Relaxed structures from a DFT study of interstitial Ta in AlP (F-43m)

They can include metastable forms and reference structures, such as a clean host or a free molecule. Learned potentials proposed many of the starting structures, and made any amorphous part.

A periodic cell (Al27P27Ta, charge +4, net moment 1 μB), relaxed in DD-RSH-CAM:
55
Lattice="-8.2175 0 8.2175 0 8.2175 8.2175 -8.2175 8.2175 0" pbc="T T T"
Al -0.111 0.103 0.106
Al -2.659 2.672 0.092
Al -5.485 5.501 0.23
Al -2.64 0.102 2.631
Al -0.096 2.659 2.645
Al -5.466 2.755 2.768
Al -8.189 5.472 2.771
Al -2.762 5.461 2.77
Al -5.489 8.189 2.768
P -4.119 4.115 4.12
P -6.841 6.838 4.12
P -9.584 9.589 4.152
Al -5.491 0.183 5.475
Al -8.196 2.754 5.495
Al -2.765 2.757 5.47
Al -10.731 5.497 5.478
Al -5.48 5.473 5.481
Al -0.208 5.505 5.475
Al -8.194 8.19 5.472
Al -2.762 8.193 5.494
Al -5.478 10.723 5.481
P -6.842 4.115 6.84
P -4.119 6.839 6.84
P -9.557 6.885 6.894
P -12.309 9.609 6.872
P -6.88 9.556 6.883
P -9.609 12.303 6.866
Al -5.493 2.759 8.196
Al -8.193 5.46 8.198
Al -2.77 5.476 8.19
Al -10.952 8.234 8.227
Al -5.466 8.191 8.196
Al -8.226 10.953 8.223
P -9.588 4.157 9.591
P -12.285 6.885 9.623
P -6.891 6.891 9.56
P -15.025 9.589 9.594
P -9.595 9.605 9.581
P -4.151 9.594 9.583
P -12.311 12.303 9.57
P -6.87 12.292 9.614
P -9.589 15.005 9.59
Al -5.49 5.502 10.747
Al -8.237 8.24 10.942
Al -10.954 10.951 10.951
P -9.617 6.89 12.289
P -12.295 9.556 12.298
P -6.88 9.608 12.299
P -15.055 12.274 12.34
P -9.564 12.292 12.307
P -12.273 15.04 12.313
Ta -13.698 13.694 13.697
P -9.599 9.597 15.031
P -12.327 12.302 15.064
P -15.085 15.042 15.126

A periodic cell (Al27P27Ta, charge +3, net moment 2 μB), relaxed in DD-RSH-CAM:
55
Lattice="-8.2175 0 8.2175 0 8.2175 8.2175 -8.2175 8.2175 0" pbc="T T T"
Al -2.707 2.701 0.021
Al -5.504 5.487 0.021
Al -8.205 8.211 0.014
Al -8.195 5.489 2.717
Al -10.92 8.201 2.729
Al -5.492 8.218 2.732
Al -8.218 10.917 2.733
Al -5.457 2.732 2.762
Al -2.74 5.458 2.763
P -4.098 4.098 4.121
P -6.822 6.83 4.116
P -9.59 9.581 4.122
Al -8.222 8.183 5.424
Al -8.194 2.699 5.513
Al -5.455 5.457 5.481
Al -13.71 8.201 5.514
Al -10.956 10.95 5.482
Al -8.216 13.706 5.527
Al -10.8 5.603 5.622
Al -5.693 10.835 5.707
P -6.823 4.096 6.848
P -4.088 6.831 6.845
P -12.319 9.582 6.847
P -9.497 6.896 6.945
P -9.582 12.307 6.855
P -6.935 9.44 6.962
Al -8.207 5.389 8.231
Al -11.019 8.184 8.216
Al -5.394 8.184 8.246
Al -13.705 10.919 8.222
Al -8.208 10.982 8.231
Al -10.908 13.706 8.223
P -6.919 6.9 9.515
P -9.482 9.442 9.503
P -9.59 4.094 9.613
P -12.326 6.83 9.616
P -15.059 9.583 9.595
P -4.095 9.582 9.613
P -12.294 12.306 9.642
P -6.832 12.306 9.606
P -9.568 15.062 9.594
Al -5.611 5.603 10.834
Al -10.721 10.84 10.756
Al -8.193 8.184 11.039
P -9.592 6.83 12.347
P -6.823 9.58 12.339
P -12.315 9.683 12.341
Ta -12.317 12.262 12.341
P -9.609 12.306 12.321
P -12.315 14.996 12.339
P -15.02 12.304 12.359
Al -10.92 8.22 13.732
P -12.338 12.306 15.034
P -9.568 9.583 15.085
P -15.062 15.062 15.085

A periodic cell (Al27P27Ta, charge +2, net moment 3 μB), relaxed in DD-RSH-CAM:
55
Lattice="-8.2175 0 8.2175 0 8.2175 8.2175 -8.2175 8.2175 0" pbc="T T T"
Al -8.206 8.201 0.013
Al -10.929 8.194 2.738
Al -5.485 8.203 2.736
Al -8.201 10.922 2.741
Al -5.462 2.729 2.758
Al -2.734 5.456 2.759
P -4.098 4.096 4.122
P -6.83 6.824 4.115
P -9.585 9.581 4.118
Al -8.207 8.199 5.436
Al -5.461 5.456 5.486
Al -13.7 8.194 5.508
Al -2.712 8.204 5.508
Al -10.951 10.946 5.486
Al -8.2 13.693 5.511
Al -10.803 5.605 5.636
Al -5.607 10.796 5.633
P -6.828 4.085 6.851
P -4.09 6.824 6.854
P -9.491 6.912 6.947
P -6.912 9.49 6.939
P -12.32 9.58 6.852
P -9.583 12.316 6.853
Al -8.206 5.396 8.231
Al -11.002 8.199 8.231
Al -5.409 8.199 8.231
Al -13.697 10.922 8.235
Al -2.716 10.922 8.227
Al -8.207 10.989 8.231
Al -10.926 13.692 8.236
Al -5.487 13.694 8.227
P -6.923 6.914 9.514
P -9.499 9.49 9.524
P -9.585 4.085 9.61
P -12.322 6.824 9.608
P -15.058 9.571 9.596
P -4.093 9.58 9.61
P -12.309 12.312 9.637
P -6.83 12.316 9.608
P -9.573 15.057 9.595
Al -5.611 5.606 10.825
Al -10.806 10.796 10.829
Al -8.206 8.198 11.027
Al -8.212 13.694 10.95
P -9.583 6.824 12.347
P -12.317 9.61 12.338
P -6.828 9.58 12.344
P -15.016 12.312 12.346
Ta -12.317 12.32 12.338
P -9.614 12.314 12.332
P -12.315 15.016 12.34
Al -8.212 10.922 13.721
P -12.322 12.314 15.042
P -9.573 9.571 15.082
P -15.059 15.057 15.083

A periodic cell (Al27P27Ta, charge +1, net moment 2 μB), relaxed in DD-RSH-CAM:
55
Lattice="-8.2175 0 8.2175 0 8.2175 8.2175 -8.2175 8.2175 0" pbc="T T T"
Al -2.76 5.465 2.736
Al -8.227 10.937 2.732
P -4.121 4.092 4.1
P -6.853 6.827 4.079
P -9.607 9.573 4.094
Al -8.224 8.194 5.419
Al -2.752 2.721 5.468
Al -5.484 5.465 5.46
Al -8.227 13.683 5.5
Al -10.827 5.573 5.613
Al -5.657 10.852 5.599
P -6.85 4.088 6.823
P -4.1 6.825 6.827
P -12.345 9.573 6.83
P -9.598 12.303 6.839
P -9.517 6.899 6.92
P -6.912 9.482 6.911
Al -8.22 5.404 8.218
Al -11.019 8.194 8.211
Al -5.427 8.182 8.218
Al -0.01 8.216 8.211
Al -13.706 10.938 8.212
Al -2.752 10.938 8.198
Al -8.225 10.963 8.209
Al -10.937 13.681 8.211
Al -5.513 13.679 8.194
P -6.913 6.882 9.523
P -9.522 9.48 9.52
P -9.614 4.087 9.589
P -12.358 6.828 9.585
P -15.079 9.589 9.577
P -4.109 9.576 9.589
P -12.311 12.321 9.575
P -6.858 12.312 9.58
P -9.591 15.064 9.569
Al -5.612 5.535 10.83
Al -10.835 10.844 10.779
Al -13.711 8.231 10.944
Al -5.488 10.941 10.95
Al -8.246 13.678 10.927
Al -10.959 16.396 10.945
Al -8.219 8.181 11.008
P -9.61 6.825 12.336
P -12.332 9.64 12.318
P -6.849 9.577 12.328
P -15.085 12.324 12.341
Ta -12.347 12.328 12.309
P -9.644 12.316 12.307
P -12.322 15.014 12.331
Al -10.963 8.225 13.691
Al -8.242 10.938 13.685
Al -13.712 16.395 13.695
P -12.346 12.318 15.017
P -9.598 9.584 15.058
P -15.087 15.064 15.065

A periodic cell (Al27P27Ta, net moment 1 μB), relaxed in DD-RSH-CAM:
55
Lattice="-8.2175 0 8.2175 0 8.2175 8.2175 -8.2175 8.2175 0" pbc="T T T"
Al -2.756 5.468 2.733
Al -8.21 10.944 2.75
P -4.12 4.092 4.099
P -6.852 6.826 4.075
P -9.602 9.577 4.096
Al -8.238 8.175 5.423
Al -5.484 5.468 5.465
Al -10.873 5.56 5.545
Al -10.965 10.939 5.474
Al -8.209 13.671 5.493
Al -5.648 10.856 5.615
P -6.844 4.079 6.827
P -4.092 6.824 6.832
P -12.348 9.578 6.835
P -9.593 12.308 6.844
P -9.549 6.858 6.892
P -6.918 9.468 6.905
Al -8.228 5.399 8.211
Al -11.021 8.176 8.2
Al -5.433 8.176 8.222
Al -13.69 10.948 8.232
Al -8.228 10.949 8.211
Al -2.767 10.95 8.187
Al -10.94 13.67 8.232
Al -5.516 13.671 8.184
P -6.907 6.86 9.528
P -9.538 9.47 9.518
P -9.612 4.077 9.592
P -12.368 6.826 9.586
P -15.077 9.59 9.58
P -4.106 9.579 9.585
P -12.306 12.316 9.6
P -6.864 12.311 9.573
P -9.589 15.074 9.572
Al -10.809 10.861 10.804
Al -5.583 5.556 10.871
Al -5.492 10.94 10.944
Al -8.247 13.674 10.926
Al -13.702 8.242 10.96
Al -8.217 8.175 10.998
Al -10.963 16.403 10.953
P -9.606 6.824 12.341
P -6.853 9.577 12.325
P -12.338 9.661 12.319
P -15.062 12.314 12.347
Ta -12.339 12.323 12.316
P -9.612 12.318 12.285
P -12.338 15.058 12.316
Al -10.973 8.239 13.677
Al -8.244 10.948 13.668
Al -13.707 16.403 13.685
P -12.373 12.315 15.031
P -9.599 9.594 15.051
P -15.086 15.074 15.061
Al -8.23 8.222 16.424

A periodic cell (Al27P27Ta, charge -1), relaxed in DD-RSH-CAM:
55
Lattice="-8.2175 0 8.2175 0 8.2175 8.2175 -8.2175 8.2175 0" pbc="T T T"
Al -2.74 5.478 2.741
Al -8.189 10.959 2.769
P -4.108 4.103 4.113
P -6.843 6.838 4.087
P -9.589 9.588 4.106
Al -8.212 8.201 5.442
Al -5.48 5.479 5.481
Al -10.948 10.951 5.49
Al -10.877 5.573 5.564
Al -5.572 10.855 5.575
P -6.838 4.084 6.841
P -4.085 6.836 6.843
P -12.334 9.587 6.849
P -9.54 6.882 6.898
P -6.889 9.526 6.898
P -9.583 12.335 6.853
Al -8.223 0.014 8.215
Al -8.215 5.424 8.222
Al -10.996 8.201 8.225
Al -5.432 8.201 8.221
Al -13.67 10.958 8.248
Al -8.214 10.983 8.223
Al -10.948 13.68 8.248
P -6.89 6.882 9.547
P -9.538 9.526 9.547
P -9.596 4.085 9.6
P -12.351 6.837 9.595
P -15.068 9.596 9.588
P -4.097 9.59 9.596
P -12.311 12.342 9.603
P -6.849 12.34 9.589
P -9.582 15.086 9.579
Al -5.555 5.57 10.882
Al -10.864 10.857 10.861
Al -13.69 8.24 10.965
Al -8.216 8.201 11.004
Al -5.486 10.954 10.952
Al -8.248 13.686 10.951
Al -10.961 16.409 10.97
P -12.334 9.603 12.32
P -6.843 9.59 12.34
P -15.048 12.342 12.342
Ta -12.328 12.34 12.327
P -9.606 12.35 12.307
P -12.326 15.063 12.33
P -9.592 6.836 12.352
Al -10.971 8.24 13.683
Al -8.247 10.965 13.67
Al -16.405 13.679 13.705
Al -13.686 16.408 13.694
P -9.596 9.6 15.058
P -12.346 12.349 15.053
P -15.076 15.086 15.073
Al -10.983 10.964 16.41
Al -13.705 13.686 16.408
